Relaxed structures: RbLiPb2Cl6

In RbLiPb2Cl6 at 3 GPa, every Pb atom was replaced by Sr, Sn or Ba. Each began in the structure of RbLiPb2Cl6, and the atoms and the lattice relaxed at 3 GPa within its symmetry.

RbLiPb2Cl6 (P4/mmm), at 3 GPa, relaxed in PBE (VASP):
{"group": "P4/mmm", "cell": {"a": 5.458, "c": 11.014}, "sites": [["Cl", "1a", 0, 0, 0], ["Cl", "1b", 0, 0, 0.5], ["Cl", "4i", 0, 0.5, 0.2208], ["Li", "1c", 0.5, 0.5, 0], ["Pb", "2g", 0, 0, 0.2453], ["Rb", "1d", 0.5, 0.5, 0.5]]}

RbLiSr2Cl6 (P4/mmm), at 3 GPa, relaxed in PBE (VASP):
{"group": "P4/mmm", "cell": {"a": 5.463, "c": 10.927}, "sites": [["Cl", "1a", 0, 0, 0], ["Cl", "1b", 0, 0, 0.5], ["Cl", "4i", 0, 0.5, 0.2407], ["Li", "1c", 0.5, 0.5, 0], ["Rb", "1d", 0.5, 0.5, 0.5], ["Sr", "2g", 0, 0, 0.2486]]}

RbLiSn2Cl6 (P4/mmm), at 3 GPa, relaxed in PBE (VASP):
{"group": "P4/mmm", "cell": {"a": 5.364, "c": 10.796}, "sites": [["Cl", "1a", 0, 0, 0], ["Cl", "1b", 0, 0, 0.5], ["Cl", "4i", 0, 0.5, 0.2282], ["Li", "1c", 0.5, 0.5, 0], ["Rb", "1d", 0.5, 0.5, 0.5], ["Sn", "2g", 0, 0, 0.2452]]}

RbLiBa2Cl6 (P4/mmm), at 3 GPa, relaxed in PBE (VASP):
{"group": "P4/mmm", "cell": {"a": 5.758, "c": 11.535}, "sites": [["Ba", "2g", 0, 0, 0.2485], ["Cl", "1a", 0, 0, 0], ["Cl", "1b", 0, 0, 0.5], ["Cl", "4i", 0, 0.5, 0.2349], ["Li", "1c", 0.5, 0.5, 0], ["Rb", "1d", 0.5, 0.5, 0.5]]}
